Relaxed structures: TiAgF6

One point defect at a time was put into TiAgF6: O interstitial; Cu interstitial. The perfect cell has 32 atoms. Its lattice was held, and the atoms relaxed.

A neutral O interstitial in TiAgF6 (P-1), 32-atom cell, spin-polarized, relaxed in r2SCAN:
33
Lattice="-5.0405 2.9141 4.7728 -0.0851 -6.2469 5.031 7.6573 4.4412 -0.2515" pbc="T T T"
Ag 7.438 4.292 -0.093
F 4.127 1.223 1.209
F 6.819 2.499 1.227
F 1.705 0.084 1.333
F 2.061 2.765 1.335
Ti 7.545 1.211 2.348
Ti 2.603 1.334 2.333
Ti 4.903 5.847 2.323
F -1.805 0.078 3.38
F 6.017 1.351 3.438
F 3.34 0.115 3.483
F 1.06 1.439 3.468
F -1.724 2.67 3.502
F 3.39 2.708 3.453
F 3.49 5.768 3.485
F 0.706 -1.841 3.605
Ag 5.014 2.731 4.709
Ag 0.062 2.81 4.688
Ag 2.417 -1.687 4.835
O -1.396 -4.873 6.025
F 1.714 2.805 6.017
F 4.136 -1.649 6.12
F 1.404 -0.326 6.068
F -0.881 1.038 6.089
F -0.978 -1.544 6.164
F -0.391 -3.938 6.309
F -3.621 -0.35 6.264
F 4.171 0.966 6.329
Ti -0.125 -0.199 7.21
F 0.698 1.121 8.183
F 0.567 -1.537 8.266
F -1.639 -0.144 8.368
F -4.485 -1.607 8.474

A neutral O interstitial in TiAgF6 (P-1), 32-atom cell, spin-polarized, relaxed in PBEsol:
33
Lattice="-5.1255 3.0512 4.6794 -0.0276 -6.5107 4.9765 7.7963 4.5941 -0.2019" pbc="T T T"
Ag 7.615 4.514 -0.037
F 4.144 1.212 1.223
F 1.672 0.175 1.327
F 7.082 2.613 1.256
F 2.121 2.828 1.335
Ti 7.726 1.263 2.337
Ti 2.625 1.393 2.347
Ti 4.998 6.084 2.324
F -1.911 0.104 3.29
F 6.197 1.449 3.436
F 3.514 2.712 3.436
F 3.287 0.104 3.458
F 1.087 1.569 3.462
F -1.737 2.686 3.502
F 3.572 6.103 3.471
F 0.823 -2.019 3.579
Ag 5.16 2.825 4.665
Ag 0.035 2.917 4.668
Ag 2.525 -1.815 4.802
O -1.324 -5.071 5.937
F 1.716 3.04 5.93
F 1.478 -0.462 6.017
F -0.719 1.021 6.04
F -0.977 -1.568 6.071
F 4.237 -1.643 6.064
F -3.67 -0.4 6.1
F -0.405 -4.051 6.197
F 4.434 0.97 6.265
Ti -0.056 -0.279 7.141
F 0.536 -1.673 8.169
F 0.829 0.98 8.163
F -4.585 -1.631 8.272
F -1.583 -0.134 8.271

A neutral Cu interstitial in TiAgF6 (P-1), 32-atom cell, spin-polarized, relaxed in r2SCAN:
33
Lattice="-5.0405 2.9141 4.7728 -0.0851 -6.2469 5.031 7.6573 4.4412 -0.2515" pbc="T T T"
F 4.093 1.522 1.15
F 1.672 0.063 1.349
F 1.755 2.706 1.333
F 7.068 2.794 1.255
Ti 2.705 1.488 2.302
Cu 0.09 -0.093 2.426
F 3.719 5.523 3.129
F -1.583 0.105 3.258
F 3.311 0.107 3.322
F 6.12 1.409 3.276
F 0.994 1.291 3.395
F -1.936 2.771 3.359
F 3.314 2.747 3.478
F 0.78 -1.754 3.607
Ag -0.038 2.905 4.571
Ag 2.523 -1.787 4.814
Ag -2.476 -1.589 4.894
F -0.793 0.822 5.8
F 4.336 -1.735 5.889
F 1.82 2.93 5.903
F 4.127 0.945 5.982
F 1.548 -0.399 6.099
F -1.108 -4.805 6.237
F -0.788 -1.746 6.213
F -3.543 -0.212 6.194
Ti 4.955 -0.292 6.98
Ti 2.608 4.103 7.016
Ti -0.062 -0.24 7.119
F 0.56 1.277 7.951
F -1.637 -0.188 8.191
F -4.266 -1.466 8.416
F 0.688 -1.353 8.393
Ag 2.482 0.995 9.094

A neutral Cu interstitial in TiAgF6 (P-1), 32-atom cell, spin-polarized, relaxed in PBEsol (doubtful):
33
Lattice="-5.1255 3.0512 4.6794 -0.0276 -6.5107 4.9765 7.7963 4.5941 -0.2019" pbc="T T T"
F 4.117 1.448 1.158
F 7.239 2.942 1.235
F 1.664 0.091 1.311
F 1.829 2.734 1.302
Ti 2.723 1.5 2.294
Cu 0.079 -0.103 2.419
F -1.625 0.09 3.238
F 3.83 5.841 3.176
F 3.273 0.107 3.323
F 0.967 1.329 3.346
F 6.264 1.56 3.261
F -1.858 2.761 3.308
F 0.842 -1.767 3.496
F 3.364 2.755 3.46
Ag -0.013 2.953 4.547
Ag 2.588 -1.893 4.777
Ag -2.572 -1.655 4.813
F -0.581 0.939 5.837
F 1.833 3.207 5.828
F 4.42 -1.795 5.91
F 4.397 0.895 5.946
F -0.82 -1.664 6.026
F -3.621 -0.197 6.029
F -1.048 -5.132 6.147
F 1.615 -0.527 6.074
Ti 5.146 -0.397 6.935
Ti 2.664 4.4 6.901
Ti 0.003 -0.307 7.068
F 0.805 1.058 8.03
F -1.593 -0.135 8.078
F 0.576 -1.601 8.249
F -4.373 -1.341 8.267
Ag 2.801 1.195 8.927
